Relaxed structures: LaCuSi3

In LaCuSi3, a fraction x of the Cu atoms was replaced by Os. Every composition used one cell of 10 atoms with 2 of these sites, and the atoms and the lattice relaxed.

LaCuSi3 (Fmm2), relaxed in r2SCAN (doubtful: the k-mesh, or the interpolation on it, may be too coarse):
{"group": "Fmm2", "cell": {"a": 6.147, "b": 6.21, "c": 9.309}, "sites": [["Cu", "4a", 0, 0, 0.6537], ["La", "4a", 0, 0, 0.0149], ["Si", "4a", 0, 0, 0.395], ["Si", "8b", 0.25, 0.25, 0.267]]}

LaCuSi3 (Fmm2), relaxed in PBEsol (doubtful: the k-mesh, or the interpolation on it, may be too coarse):
{"group": "Fmm2", "cell": {"a": 6.099, "b": 6.146, "c": 9.218}, "sites": [["Cu", "4a", 0, 0, 0.6536], ["La", "4a", 0, 0, 0.0142], ["Si", "4a", 0, 0, 0.3973], ["Si", "8b", 0.25, 0.25, 0.2663]]}

LaCuSi3 (Fmm2), relaxed in r2SCAN+SOC (doubtful: the k-mesh, or the interpolation on it, may be too coarse):
{"group": "Fmm2", "cell": {"a": 6.154, "b": 6.204, "c": 9.31}, "sites": [["Cu", "4a", 0, 0, 0.6536], ["La", "4a", 0, 0, 0.0151], ["Si", "4a", 0, 0, 0.3949], ["Si", "8b", 0.25, 0.25, 0.267]]}

LaCuSi3 (Fmm2), relaxed in HSE03 (doubtful: the k-mesh, or the interpolation on it, may be too coarse):
{"group": "Fmm2", "cell": {"a": 6.166, "b": 6.198, "c": 9.331}, "sites": [["Cu", "4a", 0, 0, 0.652], ["La", "4a", 0, 0, 0.016], ["Si", "4a", 0, 0, 0.394], ["Si", "8b", 0.25, 0.25, 0.2678]]}

LaCuSi3 (Fmm2), relaxed in HSE06 (doubtful: the k-mesh, or the interpolation on it, may be too coarse):
{"group": "Fmm2", "cell": {"a": 6.156, "b": 6.195, "c": 9.329}, "sites": [["Cu", "4a", 0, 0, 0.652], ["La", "4a", 0, 0, 0.016], ["Si", "4a", 0, 0, 0.3941], ["Si", "8b", 0.25, 0.25, 0.2678]]}

La2CuOsSi6 (Amm2), relaxed in PBEsol:
{"group": "Amm2", "cell": {"a": 6.021, "b": 6.033, "c": 9.675}, "sites": [["Cu", "2a", 0, 0, 0.6569], ["La", "2a", 0, 0, 0.0002], ["La", "2b", 0.5, 0, 0.5049], ["Os", "2b", 0.5, 0, 0.1526], ["Si", "2a", 0, 0, 0.4122], ["Si", "2b", 0.5, 0, 0.9087], ["Si", "8f", 0.2517, 0.2454, 0.2649]]}

La2CuOsSi6 (Amm2), relaxed in r2SCAN+SOC:
{"group": "Amm2", "cell": {"a": 6.067, "b": 6.088, "c": 9.748}, "sites": [["Cu", "2a", 0, 0, 0.6577], ["La", "2a", 0, 0, 0.9992], ["La", "2b", 0.5, 0, 0.5053], ["Os", "2b", 0.5, 0, 0.153], ["Si", "2a", 0, 0, 0.4107], ["Si", "2b", 0.5, 0, 0.9093], ["Si", "8f", 0.2531, 0.2437, 0.265]]}

La2CuOsSi6 (Amm2), relaxed in HSE03:
{"group": "Amm2", "cell": {"a": 6.056, "b": 6.083, "c": 9.743}, "sites": [["Cu", "2a", 0, 0, 0.6569], ["La", "2a", 0, 0, 0.9982], ["La", "2b", 0.5, 0, 0.5054], ["Os", "2b", 0.5, 0, 0.1532], ["Si", "2a", 0, 0, 0.4101], ["Si", "2b", 0.5, 0, 0.91], ["Si", "8f", 0.2542, 0.2427, 0.2653]]}

La2CuOsSi6 (Amm2), relaxed in HSE06:
{"group": "Amm2", "cell": {"a": 6.05, "b": 6.078, "c": 9.743}, "sites": [["Cu", "2a", 0, 0, 0.6569], ["La", "2a", 0, 0, 0.998], ["La", "2b", 0.5, 0, 0.5052], ["Os", "2b", 0.5, 0, 0.1532], ["Si", "2a", 0, 0, 0.4104], ["Si", "2b", 0.5, 0, 0.9103], ["Si", "8f", 0.2541, 0.2427, 0.2653]]}

LaOsSi3 (Fmm2), relaxed in r2SCAN (doubtful: the k-mesh, or the interpolation on it, may be too coarse):
{"group": "Fmm2", "cell": {"a": 6.051, "b": 6.066, "c": 10.004}, "sites": [["La", "4a", 0, 0, 0.9986], ["Os", "4a", 0, 0, 0.6561], ["Si", "4a", 0, 0, 0.4206], ["Si", "8b", 0.25, 0.25, 0.2611]]}

LaOsSi3 (Fmm2), relaxed in PBEsol (doubtful: the k-mesh, or the interpolation on it, may be too coarse):
{"group": "Fmm2", "cell": {"a": 5.999, "b": 6.016, "c": 9.946}, "sites": [["La", "4a", 0, 0, 0.9991], ["Os", "4a", 0, 0, 0.6553], ["Si", "4a", 0, 0, 0.4192], ["Si", "8b", 0.25, 0.25, 0.262]]}

LaOsSi3 (Fmm2), relaxed in r2SCAN+SOC (doubtful: the k-mesh, or the interpolation on it, may be too coarse):
{"group": "Fmm2", "cell": {"a": 6.058, "b": 6.063, "c": 9.994}, "sites": [["La", "4a", 0, 0, 0.9987], ["Os", "4a", 0, 0, 0.6561], ["Si", "4a", 0, 0, 0.4205], ["Si", "8b", 0.25, 0.25, 0.2611]]}

LaOsSi3 (Fmm2), relaxed in HSE03 (doubtful: the k-mesh, or the interpolation on it, may be too coarse):
{"group": "Fmm2", "cell": {"a": 6.025, "b": 6.042, "c": 9.995}, "sites": [["La", "4a", 0, 0, 0.9981], ["Os", "4a", 0, 0, 0.6564], ["Si", "4a", 0, 0, 0.4218], ["Si", "8b", 0.25, 0.25, 0.2607]]}
